Relaxed structures: Sc2Te3

Biaxial strain was applied to Sc2Te3 in the (100) plane. Positive strain is tensile. The atoms and the rest of the lattice relaxed, so that the only stress is the imposed one.

Sc2Te3 (Fddd), relaxed in vdW-DF2 (VASP):
{"group": "Fddd", "origin": 2, "cell": {"a": 8.537, "b": 12.055, "c": 25.532}, "sites": [["Sc", "16g", 0.125, 0.125, 0.0428], ["Sc", "16g", 0.125, 0.125, 0.375], ["Te", "16e", 0.1232, 0.375, 0.375], ["Te", "32h", 0.122, 0.373, 0.2071]]}

Sc2Te3 (Fddd), +0.5% biaxial strain in the (100) plane, relaxed in HSE06 (VASP):
{"group": "Fddd", "origin": 2, "cell": {"a": 8.277, "b": 11.772, "c": 24.903}, "sites": [["Sc", "16g", 0.125, 0.125, 0.3751], ["Sc", "16g", 0.125, 0.125, 0.5432], ["Te", "16e", 0.1238, 0.375, 0.375], ["Te", "32h", 0.1228, 0.3728, 0.7074]]}

Sc2Te3 (Fddd), +0.5% biaxial strain in the (100) plane, relaxed in PBEsol (VASP):
{"group": "Fddd", "origin": 2, "cell": {"a": 8.12, "b": 11.58, "c": 24.471}, "sites": [["Sc", "16g", 0.125, 0.125, 0.376], ["Sc", "16g", 0.125, 0.125, 0.5431], ["Te", "16e", 0.1173, 0.375, 0.375], ["Te", "32h", 0.1225, 0.3742, 0.209]]}

Sc2Te3 (Fddd), +0.5% biaxial strain in the (100) plane, relaxed in r2SCAN (VASP):
{"group": "Fddd", "origin": 2, "cell": {"a": 8.302, "b": 11.811, "c": 24.997}, "sites": [["Sc", "16g", 0.125, 0.125, 0.3751], ["Sc", "16g", 0.125, 0.125, 0.5429], ["Te", "16e", 0.1244, 0.375, 0.375], ["Te", "32h", 0.123, 0.373, 0.7075]]}

Sc2Te3 (Fddd), +0.5% biaxial strain in the (100) plane, relaxed in vdW-DF2 (VASP):
{"group": "Fddd", "origin": 2, "cell": {"a": 8.508, "b": 12.115, "c": 25.66}, "sites": [["Sc", "16g", 0.125, 0.125, 0.3751], ["Sc", "16g", 0.125, 0.125, 0.543], ["Te", "16e", 0.1236, 0.375, 0.875], ["Te", "32h", 0.1221, 0.372, 0.707]]}

Sc2Te3 (Fddd), +1% biaxial strain in the (100) plane, relaxed in HSE06 (VASP):
{"group": "Fddd", "origin": 2, "cell": {"a": 8.25, "b": 11.831, "c": 25.027}, "sites": [["Sc", "16g", 0.125, 0.125, 0.3751], ["Sc", "16g", 0.125, 0.125, 0.5434], ["Te", "16e", 0.1235, 0.375, 0.375], ["Te", "32h", 0.1228, 0.3719, 0.7073]]}

Sc2Te3 (Fddd), +1% biaxial strain in the (100) plane, relaxed in PBEsol (VASP):
{"group": "Fddd", "origin": 2, "cell": {"a": 8.094, "b": 11.638, "c": 24.593}, "sites": [["Sc", "16g", 0.125, 0.125, 0.376], ["Sc", "16g", 0.125, 0.125, 0.5432], ["Te", "16e", 0.1171, 0.375, 0.375], ["Te", "32h", 0.1225, 0.3749, 0.5411]]}

Sc2Te3 (Fddd), +1% biaxial strain in the (100) plane, relaxed in r2SCAN (VASP):
{"group": "Fddd", "origin": 2, "cell": {"a": 8.276, "b": 11.869, "c": 25.121}, "sites": [["Sc", "16g", 0.125, 0.125, 0.0431], ["Sc", "16g", 0.125, 0.125, 0.3749], ["Te", "16e", 0.1241, 0.375, 0.875], ["Te", "32h", 0.1229, 0.372, 0.2073]]}

Sc2Te3 (Fddd), +1% biaxial strain in the (100) plane, relaxed in vdW-DF2 (VASP):
{"group": "Fddd", "origin": 2, "cell": {"a": 8.48, "b": 12.175, "c": 25.787}, "sites": [["Sc", "16g", 0.125, 0.125, 0.3751], ["Sc", "16g", 0.125, 0.125, 0.5432], ["Te", "16e", 0.124, 0.375, 0.875], ["Te", "32h", 0.1221, 0.3711, 0.7069]]}

Sc2Te3 (Fddd), +1.5% biaxial strain in the (100) plane, relaxed in HSE06 (VASP):
{"group": "Fddd", "origin": 2, "cell": {"a": 8.226, "b": 11.889, "c": 25.151}, "sites": [["Sc", "16g", 0.125, 0.125, 0.3751], ["Sc", "16g", 0.125, 0.125, 0.5437], ["Te", "16e", 0.1232, 0.375, 0.375], ["Te", "32h", 0.1227, 0.3709, 0.7072]]}

Sc2Te3 (Fddd), +1.5% biaxial strain in the (100) plane, relaxed in PBEsol (VASP):
{"group": "Fddd", "origin": 2, "cell": {"a": 8.064, "b": 11.695, "c": 24.714}, "sites": [["Sc", "16g", 0.125, 0.125, 0.376], ["Sc", "16g", 0.125, 0.125, 0.5434], ["Te", "16e", 0.1169, 0.375, 0.375], ["Te", "32h", 0.1226, 0.3739, 0.5413]]}

Sc2Te3 (Fddd), +1.5% biaxial strain in the (100) plane, relaxed in r2SCAN (VASP):
{"group": "Fddd", "origin": 2, "cell": {"a": 8.251, "b": 11.928, "c": 25.246}, "sites": [["Sc", "16g", 0.125, 0.125, 0.0433], ["Sc", "16g", 0.125, 0.125, 0.3749], ["Te", "16e", 0.1239, 0.375, 0.875], ["Te", "32h", 0.1229, 0.371, 0.2072]]}

Sc2Te3 (Fddd), +1.5% biaxial strain in the (100) plane, relaxed in vdW-DF2 (VASP):
{"group": "Fddd", "origin": 2, "cell": {"a": 8.453, "b": 12.236, "c": 25.915}, "sites": [["Sc", "16g", 0.125, 0.125, 0.3752], ["Sc", "16g", 0.125, 0.125, 0.5434], ["Te", "16e", 0.1243, 0.375, 0.875], ["Te", "32h", 0.1222, 0.3701, 0.7068]]}

Sc2Te3 (Fddd), +1.5% biaxial strain in the (100) plane, other dimensions held, relaxed in HSE06 (VASP):
{"group": "Fddd", "origin": 2, "cell": {"a": 8.304, "b": 11.889, "c": 25.151}, "sites": [["Sc", "16g", 0.125, 0.125, 0.3749], ["Sc", "16g", 0.125, 0.125, 0.5435], ["Te", "16e", 0.1247, 0.375, 0.875], ["Te", "32h", 0.1215, 0.371, 0.7069]]}

Sc2Te3 (Fddd), +1.5% biaxial strain in the (100) plane, other dimensions held, relaxed in PBEsol (VASP):
{"group": "Fddd", "origin": 2, "cell": {"a": 8.147, "b": 11.695, "c": 24.714}, "sites": [["Sc", "16g", 0.125, 0.125, 0.0431], ["Sc", "16g", 0.125, 0.125, 0.3743], ["Te", "16e", 0.1192, 0.375, 0.875], ["Te", "32h", 0.1239, 0.3741, 0.0416]]}

Sc2Te3 (Fddd), +1.5% biaxial strain in the (100) plane, other dimensions held, relaxed in r2SCAN (VASP):
{"group": "Fddd", "origin": 2, "cell": {"a": 8.33, "b": 11.928, "c": 25.246}, "sites": [["Sc", "16g", 0.125, 0.125, 0.3748], ["Sc", "16g", 0.125, 0.125, 0.5432], ["Te", "16e", 0.1242, 0.375, 0.875], ["Te", "32h", 0.1217, 0.3712, 0.707]]}

Sc2Te3 (Fddd), +1.5% biaxial strain in the (100) plane, other dimensions held, relaxed in vdW-DF2 (VASP):
{"group": "Fddd", "origin": 2, "cell": {"a": 8.537, "b": 12.236, "c": 25.915}, "sites": [["Sc", "16g", 0.125, 0.125, 0.375], ["Sc", "16g", 0.125, 0.125, 0.5433], ["Te", "16e", 0.1223, 0.375, 0.875], ["Te", "32h", 0.121, 0.3703, 0.7065]]}
